Relaxed structures: Pb2Sn2SeTe3

Biaxial strain was applied to Pb2Sn2SeTe3 in the (0001) plane. Positive strain is tensile. Indices refer to the conventional cell of the ordered crystal (R3m). The atoms and the rest of the lattice relaxed, so that the only stress is the imposed one.

Pb2Sn2SeTe3 (R3m), relaxed in HSE06 (our DFT code):
{"group": "R3m", "cell": {"a": 4.483, "c": 44.32}, "sites": [["Pb", "3a", 0, 0, 0.1217], ["Pb", "3a", 0, 0, 0.8766], ["Se", "3a", 0, 0, 0.7457], ["Sn", "3a", 0, 0, 0.3792], ["Sn", "3a", 0, 0, 0.6288], ["Te", "3a", 0, 0, 0.001], ["Te", "3a", 0, 0, 0.2511], ["Te", "3a", 0, 0, 0.4961]]}

Pb2Sn2SeTe3 (R3m), relaxed in rev-vdW-DF2 (VASP):
{"group": "R3m", "cell": {"a": 4.49, "c": 44.002}, "sites": [["Pb", "3a", 0, 0, 0.12], ["Pb", "3a", 0, 0, 0.8748], ["Se", "3a", 0, 0, 0.7475], ["Sn", "3a", 0, 0, 0.3783], ["Sn", "3a", 0, 0, 0.6276], ["Te", "3a", 0, 0, 0.0025], ["Te", "3a", 0, 0, 0.2521], ["Te", "3a", 0, 0, 0.4972]]}

Pb2Sn2SeTe3 (R3m), relaxed in PBEsol0 (our DFT code):
{"group": "R3m", "cell": {"a": 4.431, "c": 43.678}, "sites": [["Pb", "3a", 0, 0, 0.1213], ["Pb", "3a", 0, 0, 0.8762], ["Se", "3a", 0, 0, 0.7461], ["Sn", "3a", 0, 0, 0.3791], ["Sn", "3a", 0, 0, 0.6286], ["Te", "3a", 0, 0, 0.0013], ["Te", "3a", 0, 0, 0.2513], ["Te", "3a", 0, 0, 0.4963]]}

Pb2Sn2SeTe3 (R3m), -1% biaxial strain in the (0001) plane, relaxed in HSE06 (our DFT code):
{"group": "R3m", "cell": {"a": 4.438, "c": 44.867}, "sites": [["Pb", "3a", 0, 0, 0.1221], ["Pb", "3a", 0, 0, 0.8769], ["Se", "3a", 0, 0, 0.7453], ["Sn", "3a", 0, 0, 0.3793], ["Sn", "3a", 0, 0, 0.629], ["Te", "3a", 0, 0, 0.0007], ["Te", "3a", 0, 0, 0.2509], ["Te", "3a", 0, 0, 0.4959]]}

Pb2Sn2SeTe3 (R3m), -1% biaxial strain in the (0001) plane, relaxed in PBEsol (our DFT code):
{"group": "R3m", "cell": {"a": 4.395, "c": 43.987}, "sites": [["Pb", "3a", 0, 0, 0.1202], ["Pb", "3a", 0, 0, 0.8752], ["Se", "3a", 0, 0, 0.747], ["Sn", "3a", 0, 0, 0.3783], ["Sn", "3a", 0, 0, 0.6279], ["Te", "3a", 0, 0, 0.0023], ["Te", "3a", 0, 0, 0.2522], ["Te", "3a", 0, 0, 0.497]]}

Pb2Sn2SeTe3 (R3m), -1% biaxial strain in the (0001) plane, relaxed in r2SCAN (our DFT code):
{"group": "R3m", "cell": {"a": 4.457, "c": 44.911}, "sites": [["Pb", "3a", 0, 0, 0.122], ["Pb", "3a", 0, 0, 0.877], ["Se", "3a", 0, 0, 0.7451], ["Sn", "3a", 0, 0, 0.3794], ["Sn", "3a", 0, 0, 0.6292], ["Te", "3a", 0, 0, 0.0007], ["Te", "3a", 0, 0, 0.2509], ["Te", "3a", 0, 0, 0.4957]]}

Pb2Sn2SeTe3 (R3m), -1% biaxial strain in the (0001) plane, relaxed in rev-vdW-DF2 (VASP):
{"group": "R3m", "cell": {"a": 4.445, "c": 44.468}, "sites": [["Pb", "3a", 0, 0, 0.1251], ["Pb", "3a", 0, 0, 0.8799], ["Se", "3a", 0, 0, 0.2525], ["Sn", "3a", 0, 0, 0.3724], ["Sn", "3a", 0, 0, 0.6218], ["Te", "3a", 0, 0, 0.5028], ["Te", "3a", 0, 0, 0.7478], ["Te", "3a", 0, 0, 0.9976]]}

Pb2Sn2SeTe3 (R3m), -1% biaxial strain in the (0001) plane, relaxed in r2SCAN+SOC (our DFT code):
{"group": "R3m", "cell": {"a": 4.434, "c": 45.646}, "sites": [["Pb", "3a", 0, 0, 0.1233], ["Pb", "3a", 0, 0, 0.8783], ["Se", "3a", 0, 0, 0.7436], ["Sn", "3a", 0, 0, 0.3801], ["Sn", "3a", 0, 0, 0.6298], ["Te", "3a", 0, 0, 0.2503], ["Te", "3a", 0, 0, 0.495], ["Te", "3a", 0, 0, 0.9996]]}

Pb2Sn2SeTe3 (R3m), -1% biaxial strain in the (0001) plane, relaxed in PBEsol0 (our DFT code):
{"group": "R3m", "cell": {"a": 4.385, "c": 44.241}, "sites": [["Pb", "3a", 0, 0, 0.1234], ["Pb", "3a", 0, 0, 0.8783], ["Se", "3a", 0, 0, 0.2543], ["Sn", "3a", 0, 0, 0.3712], ["Sn", "3a", 0, 0, 0.6208], ["Te", "3a", 0, 0, 0.504], ["Te", "3a", 0, 0, 0.7489], ["Te", "3a", 0, 0, 0.999]]}

Pb2Sn2SeTe3 (R3m), -0.5% biaxial strain in the (0001) plane, relaxed in HSE06 (our DFT code):
{"group": "R3m", "cell": {"a": 4.46, "c": 44.586}, "sites": [["Pb", "3a", 0, 0, 0.1219], ["Pb", "3a", 0, 0, 0.8767], ["Se", "3a", 0, 0, 0.7455], ["Sn", "3a", 0, 0, 0.3793], ["Sn", "3a", 0, 0, 0.6289], ["Te", "3a", 0, 0, 0.0008], ["Te", "3a", 0, 0, 0.251], ["Te", "3a", 0, 0, 0.496]]}

Pb2Sn2SeTe3 (R3m), -0.5% biaxial strain in the (0001) plane, relaxed in PBEsol (our DFT code):
{"group": "R3m", "cell": {"a": 4.417, "c": 43.755}, "sites": [["Pb", "3a", 0, 0, 0.1249], ["Pb", "3a", 0, 0, 0.8799], ["Se", "3a", 0, 0, 0.253], ["Sn", "3a", 0, 0, 0.3722], ["Sn", "3a", 0, 0, 0.6217], ["Te", "3a", 0, 0, 0.503], ["Te", "3a", 0, 0, 0.7478], ["Te", "3a", 0, 0, 0.9977]]}

Pb2Sn2SeTe3 (R3m), -0.5% biaxial strain in the (0001) plane, relaxed in r2SCAN (our DFT code):
{"group": "R3m", "cell": {"a": 4.479, "c": 44.639}, "sites": [["Pb", "3a", 0, 0, 0.1219], ["Pb", "3a", 0, 0, 0.8769], ["Se", "3a", 0, 0, 0.7452], ["Sn", "3a", 0, 0, 0.3795], ["Sn", "3a", 0, 0, 0.6291], ["Te", "3a", 0, 0, 0.0008], ["Te", "3a", 0, 0, 0.2509], ["Te", "3a", 0, 0, 0.4957]]}

Pb2Sn2SeTe3 (R3m), -0.5% biaxial strain in the (0001) plane, relaxed in rev-vdW-DF2 (VASP):
{"group": "R3m", "cell": {"a": 4.467, "c": 44.237}, "sites": [["Pb", "3a", 0, 0, 0.1201], ["Pb", "3a", 0, 0, 0.8749], ["Se", "3a", 0, 0, 0.7475], ["Sn", "3a", 0, 0, 0.3783], ["Sn", "3a", 0, 0, 0.6276], ["Te", "3a", 0, 0, 0.0024], ["Te", "3a", 0, 0, 0.2522], ["Te", "3a", 0, 0, 0.4972]]}

Pb2Sn2SeTe3 (R3m), -0.5% biaxial strain in the (0001) plane, relaxed in r2SCAN+SOC (our DFT code):
{"group": "R3m", "cell": {"a": 4.456, "c": 45.357}, "sites": [["Pb", "3a", 0, 0, 0.1233], ["Pb", "3a", 0, 0, 0.8782], ["Se", "3a", 0, 0, 0.7437], ["Sn", "3a", 0, 0, 0.38], ["Sn", "3a", 0, 0, 0.6297], ["Te", "3a", 0, 0, 0.2504], ["Te", "3a", 0, 0, 0.4951], ["Te", "3a", 0, 0, 0.9997]]}

Pb2Sn2SeTe3 (R3m), -0.5% biaxial strain in the (0001) plane, relaxed in PBEsol0 (our DFT code):
{"group": "R3m", "cell": {"a": 4.407, "c": 43.97}, "sites": [["Pb", "3a", 0, 0, 0.1236], ["Pb", "3a", 0, 0, 0.8785], ["Se", "3a", 0, 0, 0.2542], ["Sn", "3a", 0, 0, 0.3713], ["Sn", "3a", 0, 0, 0.6208], ["Te", "3a", 0, 0, 0.5039], ["Te", "3a", 0, 0, 0.7489], ["Te", "3a", 0, 0, 0.9989]]}

Pb2Sn2SeTe3 (R3m), +0.5% biaxial strain in the (0001) plane, relaxed in PBEsol (our DFT code):
{"group": "R3m", "cell": {"a": 4.461, "c": 43.283}, "sites": [["Pb", "3a", 0, 0, 0.1199], ["Pb", "3a", 0, 0, 0.875], ["Se", "3a", 0, 0, 0.7472], ["Sn", "3a", 0, 0, 0.3784], ["Sn", "3a", 0, 0, 0.6278], ["Te", "3a", 0, 0, 0.0024], ["Te", "3a", 0, 0, 0.2523], ["Te", "3a", 0, 0, 0.497]]}

Pb2Sn2SeTe3 (R3m), +0.5% biaxial strain in the (0001) plane, relaxed in rev-vdW-DF2 (VASP):
{"group": "R3m", "cell": {"a": 4.512, "c": 43.777}, "sites": [["Pb", "3a", 0, 0, 0.1199], ["Pb", "3a", 0, 0, 0.8748], ["Se", "3a", 0, 0, 0.7476], ["Sn", "3a", 0, 0, 0.3783], ["Sn", "3a", 0, 0, 0.6275], ["Te", "3a", 0, 0, 0.0025], ["Te", "3a", 0, 0, 0.2522], ["Te", "3a", 0, 0, 0.4972]]}

Pb2Sn2SeTe3 (R3m), +0.5% biaxial strain in the (0001) plane, relaxed in r2SCAN+SOC (our DFT code):
{"group": "R3m", "cell": {"a": 4.501, "c": 44.794}, "sites": [["Pb", "3a", 0, 0, 0.123], ["Pb", "3a", 0, 0, 0.878], ["Se", "3a", 0, 0, 0.7439], ["Sn", "3a", 0, 0, 0.3801], ["Sn", "3a", 0, 0, 0.6297], ["Te", "3a", 0, 0, 0.2503], ["Te", "3a", 0, 0, 0.4951], ["Te", "3a", 0, 0, 0.9998]]}

Pb2Sn2SeTe3 (R3m), +0.5% biaxial strain in the (0001) plane, relaxed in PBEsol0 (our DFT code) (doubtful: the cells may differ in a second way, such as a distortion that only some of them made, so their differences needn't come from the stated change):
{"group": "R3m", "cell": {"a": 4.451, "c": 43.375}, "sites": [["Pb", "3a", 0, 0, 0.1246], ["Pb", "3a", 0, 0, 0.8794], ["Se", "3a", 0, 0, 0.2531], ["Sn", "3a", 0, 0, 0.372], ["Sn", "3a", 0, 0, 0.6214], ["Te", "3a", 0, 0, 0.5032], ["Te", "3a", 0, 0, 0.7482], ["Te", "3a", 0, 0, 0.998]]}

Pb2Sn2SeTe3 (R3m), +1% biaxial strain in the (0001) plane, relaxed in PBEsol (our DFT code):
{"group": "R3m", "cell": {"a": 4.483, "c": 43.057}, "sites": [["Pb", "3a", 0, 0, 0.1251], ["Pb", "3a", 0, 0, 0.8801], ["Se", "3a", 0, 0, 0.2527], ["Sn", "3a", 0, 0, 0.3723], ["Sn", "3a", 0, 0, 0.6216], ["Te", "3a", 0, 0, 0.5029], ["Te", "3a", 0, 0, 0.7477], ["Te", "3a", 0, 0, 0.9975]]}

Pb2Sn2SeTe3 (R3m), +1% biaxial strain in the (0001) plane, relaxed in rev-vdW-DF2 (VASP):
{"group": "R3m", "cell": {"a": 4.534, "c": 43.541}, "sites": [["Pb", "3a", 0, 0, 0.1253], ["Pb", "3a", 0, 0, 0.8802], ["Se", "3a", 0, 0, 0.2523], ["Sn", "3a", 0, 0, 0.3725], ["Sn", "3a", 0, 0, 0.6217], ["Te", "3a", 0, 0, 0.5028], ["Te", "3a", 0, 0, 0.7478], ["Te", "3a", 0, 0, 0.9974]]}

Pb2Sn2SeTe3 (R3m), +1% biaxial strain in the (0001) plane, relaxed in r2SCAN+SOC (our DFT code):
{"group": "R3m", "cell": {"a": 4.523, "c": 44.529}, "sites": [["Pb", "3a", 0, 0, 0.1221], ["Pb", "3a", 0, 0, 0.8771], ["Se", "3a", 0, 0, 0.256], ["Sn", "3a", 0, 0, 0.3703], ["Sn", "3a", 0, 0, 0.6198], ["Te", "3a", 0, 0, 0.0001], ["Te", "3a", 0, 0, 0.5049], ["Te", "3a", 0, 0, 0.7497]]}

Pb2Sn2SeTe3 (R3m), +1% biaxial strain in the (0001) plane, relaxed in PBEsol0 (our DFT code) (doubtful: the cells may differ in a second way, such as a distortion that only some of them made, so their differences needn't come from the stated change):
{"group": "R3m", "cell": {"a": 4.474, "c": 43.108}, "sites": [["Pb", "3a", 0, 0, 0.125], ["Pb", "3a", 0, 0, 0.8799], ["Se", "3a", 0, 0, 0.2526], ["Sn", "3a", 0, 0, 0.3724], ["Sn", "3a", 0, 0, 0.6218], ["Te", "3a", 0, 0, 0.5028], ["Te", "3a", 0, 0, 0.7478], ["Te", "3a", 0, 0, 0.9976]]}

Pb2Sn2SeTe3 (R3m), +1% biaxial strain in the (0001) plane, other dimensions held, relaxed in HSE06 (our DFT code):
{"group": "R3m", "cell": {"a": 4.528, "c": 44.317}, "sites": [["Pb", "3a", 0, 0, 0.1221], ["Pb", "3a", 0, 0, 0.8769], ["Se", "3a", 0, 0, 0.7454], ["Sn", "3a", 0, 0, 0.3794], ["Sn", "3a", 0, 0, 0.629], ["Te", "3a", 0, 0, 0.0006], ["Te", "3a", 0, 0, 0.2508], ["Te", "3a", 0, 0, 0.4959]]}

Pb2Sn2SeTe3 (R3m), +1% biaxial strain in the (0001) plane, other dimensions held, relaxed in PBEsol (our DFT code):
{"group": "R3m", "cell": {"a": 4.483, "c": 43.516}, "sites": [["Pb", "3a", 0, 0, 0.1249], ["Pb", "3a", 0, 0, 0.8799], ["Se", "3a", 0, 0, 0.2528], ["Sn", "3a", 0, 0, 0.3722], ["Sn", "3a", 0, 0, 0.6216], ["Te", "3a", 0, 0, 0.503], ["Te", "3a", 0, 0, 0.7478], ["Te", "3a", 0, 0, 0.9977]]}

Pb2Sn2SeTe3 (R3m), +1% biaxial strain in the (0001) plane, other dimensions held, relaxed in r2SCAN (our DFT code):
{"group": "R3m", "cell": {"a": 4.547, "c": 43.998}, "sites": [["Pb", "3a", 0, 0, 0.1216], ["Pb", "3a", 0, 0, 0.8766], ["Se", "3a", 0, 0, 0.7456], ["Sn", "3a", 0, 0, 0.3794], ["Sn", "3a", 0, 0, 0.6289], ["Te", "3a", 0, 0, 0.001], ["Te", "3a", 0, 0, 0.251], ["Te", "3a", 0, 0, 0.4959]]}

Pb2Sn2SeTe3 (R3m), +1% biaxial strain in the (0001) plane, other dimensions held, relaxed in rev-vdW-DF2 (VASP):
{"group": "R3m", "cell": {"a": 4.534, "c": 44.022}, "sites": [["Pb", "3a", 0, 0, 0.1253], ["Pb", "3a", 0, 0, 0.8801], ["Se", "3a", 0, 0, 0.2523], ["Sn", "3a", 0, 0, 0.3725], ["Sn", "3a", 0, 0, 0.6218], ["Te", "3a", 0, 0, 0.5028], ["Te", "3a", 0, 0, 0.7478], ["Te", "3a", 0, 0, 0.9975]]}

Pb2Sn2SeTe3 (R3m), +1% biaxial strain in the (0001) plane, other dimensions held, relaxed in r2SCAN+SOC (our DFT code):
{"group": "R3m", "cell": {"a": 4.523, "c": 45.06}, "sites": [["Pb", "3a", 0, 0, 0.1217], ["Pb", "3a", 0, 0, 0.8766], ["Se", "3a", 0, 0, 0.2564], ["Sn", "3a", 0, 0, 0.37], ["Sn", "3a", 0, 0, 0.6196], ["Te", "3a", 0, 0, 0.0005], ["Te", "3a", 0, 0, 0.5052], ["Te", "3a", 0, 0, 0.7499]]}

Pb2Sn2SeTe3 (R3m), +1% biaxial strain in the (0001) plane, other dimensions held, relaxed in PBEsol0 (our DFT code):
{"group": "R3m", "cell": {"a": 4.474, "c": 43.763}, "sites": [["Pb", "3a", 0, 0, 0.1234], ["Pb", "3a", 0, 0, 0.8782], ["Se", "3a", 0, 0, 0.2544], ["Sn", "3a", 0, 0, 0.3711], ["Sn", "3a", 0, 0, 0.6206], ["Te", "3a", 0, 0, 0.5041], ["Te", "3a", 0, 0, 0.7491], ["Te", "3a", 0, 0, 0.9991]]}
